Ca2Ag (I4/mmm)

This crystal was built from Ba2Ag (I4/mmm) by replacing Ba by Ca.

The geometry is from r2SCAN (our DFT code, 500 eV cutoff) under symmetry constraints. Values from PBEsol (our DFT code) follow a separate relaxation.

Computing times, on virtual CPUs of a shared AMD EPYC server
Method | k-points | One run
r2SCAN (our DFT code) | 9×9×9 | 29 s on 1 CPU
PBEsol (our DFT code) | 9×9×9 | 20 s on 1 CPU
r2SCAN+D4 (VASP) | 9×9×9 | not given
HSE06 (our DFT code) | 7×7×7 | 46 s on 2 CPUs
One run is the wall time to compute the 3-atom cell from scratch, at fixed geometry with those k-points, plus any analysis of its bands, orbitals and charges, which differs between methods.

The plasma energy is the unscreened one, from the bands' slopes on the Fermi surface, which was sampled on a fine grid of its own, and not on the k-mesh. It is not the plasmon's energy, which is shifted by transitions between bands. Among metals that have been measured, Drude fits to optical data mostly come within 10% of such values for simple and noble metals. They are up to about 40% lower for transition metals and their compounds, and lower still for strongly correlated ones. The mean over directions is a root mean square. The resistivity is only the part that phonons cause in a perfect, ordered crystal, by the Boltzmann equation with harmonic phonons and no thermal expansion. In tests, half of 74 compounds measured 1.1 to 2 times r2SCAN's value, or 1.2 to 2.1 times PBEsol's, in part from their defects. A quarter measured more, carbides often several times as much, and a few about a third less than was computed. The mean over directions is the inverse of the mean conductivity, and is near a polycrystal's value.

Formation energy (eV/atom): r2SCAN gives −0.192, PBEsol gives −0.200
Volume per atom (Å³): r2SCAN gives 30.70, PBEsol gives 29.40
Resistivity from phonons at 300 K (mean over directions), in μΩ cm: r2SCAN gives 12.8, PBEsol gives 12.2
Drude plasma energy (mean over directions), in eV: r2SCAN gives 4.89, PBEsol gives 4.69

It has no band gap in r2SCAN. It has none in HSE06 either.

At 0 K, r2SCAN finds no imaginary vibration in a supercell of 192 atoms.

The crystal is tetragonal (I4/mmm). Its primitive cell in extended XYZ format, in Å:
3
Lattice="-3.7156 0 0 0 3.7156 0 1.8578 -1.8578 -6.6711" pbc="T T T"
Ag 0 0 0
Ca -1.858 1.858 -1.803
Ca 0 0 -4.868